Relaxed structures: Ag2F3

The crystal structure of Ag2F3 was changed from R-3c to R-3 or P4mm. The composition was held, and the atoms and the lattice relaxed within each structure's symmetry.

Ag2F3 (R-3c), started as R-3c, unstable to distortion according to a learned potential, relaxed in r2SCAN (doubtful):
{"group": "R-3c", "cell": {"a": 6.021, "c": 13.717}, "sites": [["Ag", "6a", 0, 0, 0.25], ["Ag", "6b", 0, 0, 0], ["F", "18e", 0, 0.3874, 0.75]]}

Ag2F3 (R-3c), started as R-3c, unstable to distortion according to a learned potential, relaxed in PBEsol:
{"group": "R-3c", "cell": {"a": 5.999, "c": 13.682}, "sites": [["Ag", "6a", 0, 0, 0.25], ["Ag", "6b", 0, 0, 0], ["F", "18e", 0, 0.3828, 0.75]]}

Ag2F3 (P4/mmm), unstable to distortion according to a learned potential, relaxed in r2SCAN:
{"group": "P4/mmm", "cell": {"a": 4.617, "c": 4.12}, "sites": [["Ag", "1a", 0, 0, 0], ["Ag", "1c", 0.5, 0.5, 0], ["F", "1b", 0, 0, 0.5], ["F", "2f", 0, 0.5, 0]]}

Ag2F3 (P4/mmm), unstable to distortion according to a learned potential, relaxed in PBEsol:
{"group": "P4/mmm", "cell": {"a": 4.594, "c": 4.121}, "sites": [["Ag", "1a", 0, 0, 0], ["Ag", "1c", 0.5, 0.5, 0], ["F", "1b", 0, 0, 0.5], ["F", "2f", 0, 0.5, 0]]}
